Relaxed structures: Nb2TiO6

In Nb2TiO6, every Ti atom was replaced by Ge or Sn. Each began in the structure of Nb2TiO6, and the atoms and the lattice relaxed within its symmetry.

Nb2SnO6 (P-3m1), held on the lattice of Nb2TiO6, relaxed in PBEsol (VASP):
{"group": "P-3m1", "cell": {"a": 3.505, "c": 8.304}, "sites": [["Nb", "2d", "1/3", "2/3", 0.8356], ["O", "2c", 0, 0, 0.2308], ["O", "2d", "1/3", "2/3", 0.0858], ["O", "2d", "1/3", "2/3", 0.6025], ["Sn", "1b", 0, 0, 0.5]]}
